Relaxed structures: YS

The amount of Se in YS was varied, by putting it in place of one S atom in cells of 32, 16 and 8 atoms. In each cell the atoms and the lattice relaxed.

YS (Fm-3m), relaxed in BLYP (Quantum ESPRESSO):
{"group": "Fm-3m", "cell": {"a": 5.62}, "sites": [["S", "4a", 0, 0, 0], ["Y", "4b", 0, 0, 0.5]]}

Se substituting for S in YS (Fm-3m), 6.25% Se, relaxed in r2SCAN (VASP):
{"group": "Im-3m", "cell": {"a": 11.082}, "sites": [["S", "6b", 0, 0, 0.5], ["S", "24h", 0, 0.2499, 0.2499], ["Se", "2a", 0, 0, 0], ["Y", "8c", 0.25, 0.25, 0.25], ["Y", "12d", 0, 0.25, 0.5], ["Y", "12e", 0, 0, 0.2581]]}

Se substituting for S in YS (Fm-3m), 6.25% Se, relaxed in PBEsol (VASP):
{"group": "Im-3m", "cell": {"a": 10.949}, "sites": [["S", "6b", 0, 0, 0.5], ["S", "24h", 0, 0.2499, 0.2499], ["Se", "2a", 0, 0, 0], ["Y", "8c", 0.25, 0.25, 0.25], ["Y", "12d", 0, 0.25, 0.5], ["Y", "12e", 0, 0, 0.2577]]}

Se substituting for S in YS (Fm-3m), 12.5% Se, relaxed in r2SCAN (VASP):
{"group": "Fm-3m", "cell": {"a": 11.121}, "sites": [["S", "4b", 0, 0, 0.5], ["S", "24d", 0, 0.25, 0.25], ["Se", "4a", 0, 0, 0], ["Y", "8c", 0.25, 0.25, 0.25], ["Y", "24e", 0, 0, 0.2615]]}

Se substituting for S in YS (Fm-3m), 12.5% Se, relaxed in PBEsol (VASP):
{"group": "Fm-3m", "cell": {"a": 10.984}, "sites": [["S", "4b", 0, 0, 0.5], ["S", "24d", 0, 0.25, 0.25], ["Se", "4a", 0, 0, 0], ["Y", "8c", 0.25, 0.25, 0.25], ["Y", "24e", 0, 0, 0.2597]]}

Se substituting for S in YS (Fm-3m), 25% Se, relaxed in r2SCAN (VASP):
{"group": "Pm-3m", "cell": {"a": 5.586}, "sites": [["S", "3c", 0, 0.5, 0.5], ["Se", "1a", 0, 0, 0], ["Y", "1b", 0.5, 0.5, 0.5], ["Y", "3d", 0, 0, 0.5]]}

Se substituting for S in YS (Fm-3m), 25% Se, relaxed in PBEsol (VASP):
{"group": "Pm-3m", "cell": {"a": 5.52}, "sites": [["S", "3c", 0, 0.5, 0.5], ["Se", "1a", 0, 0, 0], ["Y", "1b", 0.5, 0.5, 0.5], ["Y", "3d", 0, 0, 0.5]]}

Se substituting for S in YS (Fm-3m), 25% Se, relaxed in BLYP (Quantum ESPRESSO):
{"group": "Pm-3m", "cell": {"a": 5.686}, "sites": [["S", "3c", 0, 0.5, 0.5], ["Se", "1a", 0, 0, 0], ["Y", "1b", 0.5, 0.5, 0.5], ["Y", "3d", 0, 0, 0.5]]}

Se substituting for S in YS (Fm-3m), 25% Se, relaxed in SCAN (GPAW):
{"group": "Pm-3m", "cell": {"a": 5.579}, "sites": [["S", "3c", 0, 0.5, 0.5], ["Se", "1a", 0, 0, 0], ["Y", "1b", 0.5, 0.5, 0.5], ["Y", "3d", 0, 0, 0.5]]}
